Monoclinic NaLiNb2O6 from first principles

This crystal was derived from LiNbO3 (C2/c) by replacing 50% of the Li by Na in an ordered pattern.

The geometry is from r2SCAN (our DFT code, 500 eV cutoff) under symmetry constraints. Single-point runs followed with the hybrid HSEsol (VASP) and LDA (Quantum ESPRESSO). Values from PBEsol (our DFT code) follow a separate relaxation.

Computing times, on virtual CPUs of a shared Intel Xeon (Granite Rapids) server
Method | k-points | One run
r2SCAN (our DFT code) | 4×4×2 | 1.7 min on 1 CPU
PBEsol (our DFT code) | 4×4×2 | 82 s on 1 CPU
LDA (Quantum ESPRESSO) | 4×4×2 | not given
SCAN (VASP) | 4×4×2 | not given
HSEsol (VASP) | 3×3×1 | not given
One run is the wall time to compute the 20-atom cell from scratch, at fixed geometry with those k-points, plus any analysis of its bands, orbitals and charges, which differs between methods.

The cell's proportions changed by 23% as it relaxed.

The crystal is monoclinic, C2/c (No. 15), with a = 5.547 Å, b = 9.022 Å, c = 10.561 Å, β = 96.5°. Its sites are Li 4e (0, 0.614, 1/4); Na 4e (0, 0.257, 1/4); O 8f (0.037, 0.067, 0.4016), 8f (0.025, 0.463, 0.3886), 8f (0.341, 0.248, 0.1158); Nb 8f (0.255, 0.423, 0.0186). Na has 6 O at 2.34 to 2.49 Å; Li has 4 O at 1.99 Å; Nb has 6 O at 1.87 to 2.12 Å.

Property | Method and value
Band gap (eV) | r2SCAN gives 4.23, HSEsol gives 5.19, PBEsol gives 3.82, LDA gives 3.75
Formation energy (eV/atom) | r2SCAN gives −2.722, PBEsol gives −2.557
Volume per atom (Å³) | r2SCAN gives 13.13, PBEsol gives 13.09
Mean static permittivity | r2SCAN gives 13.9, PBEsol gives 14.2
Bulk modulus (GPa) | PBEsol gives 80
Harmonic-mean electron mass (m_e) | r2SCAN gives 3.420
Long-wavelength refractive index | r2SCAN gives 1.93, PBEsol gives 1.99

In r2SCAN the gap is indirect; the valence edge is mainly O p; the conduction edge is mainly Nb d. The machine-learned potential MACE-MPA-0+D3(BJ) has no result, as it relaxes the crystal to another structure.

At 0 K, r2SCAN finds no imaginary vibration at the zone centre.